Relaxed structures: Ba2Au3Ga

In Ba2Au3Ga, every Ba atom was replaced by Ca or Sr. Each began in the structure of Ba2Au3Ga, and the atoms and the lattice relaxed within its symmetry.

Ba2Au3Ga (Pmm2), relaxed in LDA (GPAW):
{"group": "Pmm2", "cell": {"a": 4.251, "b": 4.627, "c": 8.047}, "sites": [["Au", "1c", 0.5, 0, 0.3345], ["Au", "1c", 0.5, 0, 0.6798], ["Au", "1d", 0.5, 0.5, 0.1357], ["Ba", "1a", 0, 0, 0.0056], ["Ba", "1b", 0, 0.5, 0.4833], ["Ga", "1d", 0.5, 0.5, 0.8158]]}

Ba2Au3Ga (Pmm2), relaxed in MS0 (VASP):
{"group": "Pmm2", "cell": {"a": 4.458, "b": 4.647, "c": 8.077}, "sites": [["Au", "1c", 0.5, 0, 0.3338], ["Au", "1c", 0.5, 0, 0.6785], ["Au", "1d", 0.5, 0.5, 0.1373], ["Ba", "1a", 0, 0, 0.0052], ["Ba", "1b", 0, 0.5, 0.484], ["Ga", "1d", 0.5, 0.5, 0.8159]]}

Ca2Au3Ga (Pmm2), unstable to distortion according to a learned potential, relaxed in r2SCAN (our DFT code):
{"group": "Pmm2", "cell": {"a": 3.62, "b": 4.582, "c": 8.016}, "sites": [["Au", "1c", 0.5, 0, 0.3342], ["Au", "1c", 0.5, 0, 0.6804], ["Au", "1d", 0.5, 0.5, 0.1368], ["Ca", "1a", 0, 0, 0.0077], ["Ca", "1b", 0, 0.5, 0.4788], ["Ga", "1d", 0.5, 0.5, 0.8168]]}

Ca2Au3Ga (Pmm2), unstable to distortion according to a learned potential, relaxed in MS0 (VASP) (doubtful: it relaxed to a cell whose proportions differ from the given one's by over 8%):
{"group": "Pmm2", "cell": {"a": 3.81, "b": 4.52, "c": 7.85}, "sites": [["Au", "1c", 0.5, 0, 0.3336], ["Au", "1c", 0.5, 0, 0.679], ["Au", "1d", 0.5, 0.5, 0.1388], ["Ca", "1a", 0, 0, 0.0084], ["Ca", "1b", 0, 0.5, 0.4793], ["Ga", "1d", 0.5, 0.5, 0.8157]]}

Ca2Au3Ga (Pmm2), unstable to distortion according to a learned potential, relaxed in HSE06 (our DFT code):
{"group": "Pmm2", "cell": {"a": 3.721, "b": 4.583, "c": 8.036}, "sites": [["Au", "1c", 0.5, 0, 0.3341], ["Au", "1c", 0.5, 0, 0.681], ["Au", "1d", 0.5, 0.5, 0.1366], ["Ca", "1a", 0, 0, 0.0063], ["Ca", "1b", 0, 0.5, 0.4807], ["Ga", "1d", 0.5, 0.5, 0.816]]}

Sr2Au3Ga (Pmm2), relaxed in LDA (GPAW):
{"group": "Pmm2", "cell": {"a": 3.963, "b": 4.548, "c": 7.93}, "sites": [["Au", "1c", 0.5, 0, 0.3339], ["Au", "1c", 0.5, 0, 0.6793], ["Au", "1d", 0.5, 0.5, 0.1372], ["Ga", "1d", 0.5, 0.5, 0.8172], ["Sr", "1a", 0, 0, 0.0058], ["Sr", "1b", 0, 0.5, 0.4814]]}

Sr2Au3Ga (Pmm2), relaxed in MS0 (VASP):
{"group": "Pmm2", "cell": {"a": 4.178, "b": 4.571, "c": 7.946}, "sites": [["Au", "1c", 0.5, 0, 0.3331], ["Au", "1c", 0.5, 0, 0.6773], ["Au", "1d", 0.5, 0.5, 0.139], ["Ga", "1d", 0.5, 0.5, 0.8177], ["Sr", "1a", 0, 0, 0.0048], ["Sr", "1b", 0, 0.5, 0.4829]]}

Ca2Au3Ga (Pmm2), held on the lattice of Ba2Au3Ga, relaxed in PBEsol (our DFT code):
{"group": "Pmm2", "cell": {"a": 4.291, "b": 4.661, "c": 8.096}, "sites": [["Au", "1c", 0.5, 0, 0.3338], ["Au", "1c", 0.5, 0, 0.6797], ["Au", "1d", 0.5, 0.5, 0.1372], ["Ca", "1a", 0, 0, 0.0143], ["Ca", "1b", 0, 0.5, 0.4706], ["Ga", "1d", 0.5, 0.5, 0.8192]]}

Ca2Au3Ga (Pmm2), held on the lattice of Ba2Au3Ga, relaxed in r2SCAN (our DFT code):
{"group": "Pmm2", "cell": {"a": 4.38, "b": 4.717, "c": 8.189}, "sites": [["Au", "1c", 0.5, 0, 0.3347], ["Au", "1c", 0.5, 0, 0.6835], ["Au", "1d", 0.5, 0.5, 0.1348], ["Ca", "1a", 0, 0, 0.01], ["Ca", "1b", 0, 0.5, 0.4734], ["Ga", "1d", 0.5, 0.5, 0.8185]]}

Ca2Au3Ga (Pmm2), held on the lattice of Ba2Au3Ga, relaxed in MS0 (VASP):
{"group": "Pmm2", "cell": {"a": 4.458, "b": 4.647, "c": 8.075}, "sites": [["Au", "1c", 0.5, 0, 0.3331], ["Au", "1c", 0.5, 0, 0.6777], ["Au", "1d", 0.5, 0.5, 0.1374], ["Ca", "1a", 0, 0, 0.0148], ["Ca", "1b", 0, 0.5, 0.474], ["Ga", "1d", 0.5, 0.5, 0.8178]]}

Ca2Au3Ga (Pmm2), held on the lattice of Ba2Au3Ga, relaxed in HSE06 (our DFT code):
{"group": "Pmm2", "cell": {"a": 4.364, "b": 4.71, "c": 8.354}, "sites": [["Au", "1c", 0.5, 0, 0.3343], ["Au", "1c", 0.5, 0, 0.6854], ["Au", "1d", 0.5, 0.5, 0.1324], ["Ca", "1a", 0, 0, 0.0099], ["Ca", "1b", 0, 0.5, 0.4768], ["Ga", "1d", 0.5, 0.5, 0.8159]]}
